Relaxed structures: Cs2TlMnCl6

Films of Cs2TlMnCl6 with (110) faces were cut to different thicknesses. Each has the bulk's composition, and bare surfaces. Indices refer to the conventional cell of the ordered crystal (Fm-3m). The in-plane lattice was held at the bulk's, and all atoms relaxed.

The (110) surface of Cs2TlMnCl6 (Fm-3m), 7.5 Å film, spin-polarized, relaxed in PBEsol:
20
Lattice="7.4695 0 0 0 10.5634 0 0 0 20.0909" pbc="T T F"
Cl 1.902 0 6.848
Cl 5.567 0 6.848
Tl 3.735 5.282 7.822
Mn 3.735 0 8.209
Cl 3.735 2.256 8.319
Cl 3.735 8.308 8.319
Cs 0 2.327 8.446
Cs 0 8.237 8.446
Cl 1.697 5.282 9.773
Cl 5.772 5.282 9.773
Cl 2.038 0 10.318
Cl 5.432 0 10.318
Cs 3.735 2.955 11.644
Cs 3.735 7.608 11.644
Cl 0 3.026 11.772
Cl 0 7.537 11.772
Mn 0 5.282 11.882
Tl 0 0 12.269
Cl 1.832 5.282 13.243
Cl 5.637 5.282 13.243

The (110) surface of Cs2TlMnCl6 (Fm-3m), 11.2 Å film, spin-polarized, relaxed in PBEsol:
30
Lattice="7.4695 0 0 0 10.5634 0 0 0 23.8243" pbc="T T F"
Cl 2.079 0 6.709
Cl 5.39 0 6.709
Tl 3.735 5.282 8.059
Mn 3.735 0 8.218
Cl 3.735 2.409 8.322
Cl 3.735 8.154 8.322
Cs 0 2.38 8.414
Cs 0 8.183 8.414
Cl 2.133 0 9.936
Cl 5.336 0 9.936
Cl 1.722 5.282 10.107
Cl 5.747 5.282 10.107
Tl 0 0 11.912
Cs 3.735 2.778 11.912
Cl 0 2.903 11.912
Mn 0 5.282 11.912
Cl 0 7.661 11.912
Cs 3.735 7.785 11.912
Cl 1.722 5.282 13.717
Cl 5.747 5.282 13.717
Cl 2.133 0 13.888
Cl 5.336 0 13.888
Cs 0 2.38 15.41
Cs 0 8.183 15.41
Cl 3.735 2.409 15.502
Cl 3.735 8.154 15.502
Mn 3.735 0 15.607
Tl 3.735 5.282 15.765
Cl 2.079 0 17.115
Cl 5.39 0 17.115

The (110) surface of Cs2TlMnCl6 (Fm-3m), 14.9 Å film, spin-polarized, relaxed in PBEsol:
40
Lattice="7.4695 0 0 0 10.5634 0 0 0 27.5576" pbc="T T F"
Cl 2.084 0 6.741
Cl 5.385 0 6.741
Tl 3.735 5.282 7.962
Mn 3.735 0 8.265
Cl 3.735 2.399 8.347
Cl 3.735 8.164 8.347
Cs 0 2.353 8.391
Cs 0 8.21 8.391
Cl 2.124 0 9.974
Cl 5.346 0 9.974
Cl 1.695 5.282 9.96
Cl 5.774 5.282 9.96
Mn 0 5.282 11.747
Cl 0 2.912 11.8
Cl 0 7.652 11.8
Cs 3.735 2.687 11.896
Cs 3.735 7.876 11.896
Tl 0 0 12.08
Cl 1.718 5.282 13.447
Cl 5.751 5.282 13.447
Cl 2.016 0 14.11
Cl 5.453 0 14.11
Tl 3.735 5.282 15.478
Cs 0 2.594 15.661
Cs 0 7.969 15.661
Mn 3.735 0 15.811
Cl 3.735 2.37 15.758
Cl 3.735 8.194 15.758
Cl 2.04 0 17.598
Cl 5.43 0 17.598
Cl 1.611 5.282 17.584
Cl 5.858 5.282 17.584
Cl 0 2.883 19.211
Cs 3.735 2.928 19.166
Cs 3.735 7.635 19.166
Cl 0 7.681 19.211
Mn 0 5.282 19.293
Tl 0 0 19.596
Cl 1.65 5.282 20.817
Cl 5.819 5.282 20.817
